Relaxed structures: Pb2HfTiO6

In Pb2HfTiO6, every Hf atom was replaced by Zr, Nb or Sn. Each began in the structure of Pb2HfTiO6, and the atoms and the lattice relaxed within its symmetry.

Pb2HfTiO6 (I4mm), relaxed in PBEsol+U (VASP):
{"group": "I4mm", "cell": {"a": 5.683, "c": 8.146}, "sites": [["Hf", "2a", 0, 0, 0.2762], ["O", "2a", 0, 0, 0.0339], ["O", "2a", 0, 0, 0.5462], ["O", "8c", 0.2447, 0.2447, 0.8021], ["Pb", "4b", 0, 0.5, 0.0008], ["Ti", "2a", 0, 0, 0.7777]]}

Pb2SnTiO6 (I4mm), relaxed in PBEsol+U (VASP):
{"group": "I4mm", "cell": {"a": 5.676, "c": 8.085}, "sites": [["O", "2a", 0, 0, 0.0314], ["O", "2a", 0, 0, 0.544], ["O", "8c", 0.2451, 0.2451, 0.8011], ["Pb", "4b", 0, 0.5, 0.003], ["Sn", "2a", 0, 0, 0.2791], ["Ti", "2a", 0, 0, 0.7792]]}

Pb2SnTiO6 (I4mm), relaxed in LDA (SIESTA):
{"group": "I4mm", "cell": {"a": 5.628, "c": 8.017}, "sites": [["O", "2a", 0, 0, 0.0289], ["O", "2a", 0, 0, 0.5444], ["O", "8c", 0.2432, 0.2432, 0.7986], ["Pb", "4b", 0, 0.5, 0.0097], ["Sn", "2a", 0, 0, 0.2787], ["Ti", "2a", 0, 0, 0.7781]]}
